Crystal record: MnPd2 (C2/m)

The starting structure is a calculated one from the Alexandria database (agm003295089).

VASP relaxed the cell in r2SCAN, with PBE PAW potentials (Mn_pv, Pd), a 500 eV cutoff, Gaussian smearing of 0.1 eV. A copy was also relaxed with PBEsol (VASP), the machine-learned potential SevenNet-0 and optPBE-vdW (VASP).

Computing times, on virtual CPUs of a shared Intel Xeon server
Method | k-points | One run
r2SCAN (VASP) | 10×10×7 | not given
r2SCAN (GPAW) | 10×10×7 | 21 min on 8 CPUs
PBEsol (VASP) | 10×10×7 | not given
optPBE-vdW (VASP) | 10×10×7 | not given
SevenNet-0 | n/a | under 1 s on 1 CPU
PBEsol+DMFT (w2dynamics) | 10×10×6 | not given
One run is the wall time to compute the 6-atom cell from scratch, at fixed geometry with those k-points, plus any analysis of its bands, orbitals and charges, which differs between methods. DMFT's k-points and times are for primitive cells, which can have fewer atoms, and one run covers its bands and all the iterations of its loop.

r2SCAN tends to overstate a metal's moments. The formation energy's elemental references include antiferromagnetic fcc Mn. optPBE-vdW is a nonlocal van der Waals functional whose exchange was fitted to molecular dimers. The density of states is a broadened average over interpolated bands, and can be 20% or more from the value at the Fermi level itself. Bulk MnPd2 was computed with one antiparallel order, which can lower its symmetry. At its relaxed geometry under PBEsol, the parallel order ends about 160 meV per magnetic atom higher, and no other order was tried.

data_MnPd2
_symmetry_space_group_name_H-M 'C2/m'
_symmetry_Int_Tables_number 12
_cell_length_a 8.468
_cell_length_b 3.996
_cell_length_c 5.473
_cell_angle_alpha 90
_cell_angle_beta 104.42
_cell_angle_gamma 90
loop_
_atom_site_label
_atom_site_fract_x
_atom_site_fract_y
_atom_site_fract_z
Mn1 0.3397 0 0.1795
Pd1 0 0 0
Pd2 0 0 0.5
Pd3 0.6698 0 0.3228

At 0 K, SevenNet-0 finds no imaginary vibration in a supercell of 48 atoms.

Property | r2SCAN | PBEsol | SevenNet-0 | optPBE-vdW
Formation energy (eV/atom) | −0.443 | −0.200 | −0.204 | −0.236
Volume per atom (Å³) | 14.95 | 14.20 | 15.26 | 15.13
Bulk modulus (GPa) | n/a | n/a | 107 | n/a
Density of states at E_F (states/eV per atom) | 0.39 | 0.52 | n/a | 0.47

It has no band gap in r2SCAN, and the states at the Fermi level are mainly Pd d. Dynamical mean-field theory (PBEsol+DMFT in w2dynamics; U = 6 eV and J = 0.76 eV on Mn d; U = 5.1 eV and J = 0.7 eV on Pd d) describes the paramagnet at 600 K. Such results depend on U and J. The paramagnet is a bad metal with frozen moments, and no quasiparticles at the Fermi level. It has unscreened d moments of up to 4.1 μB.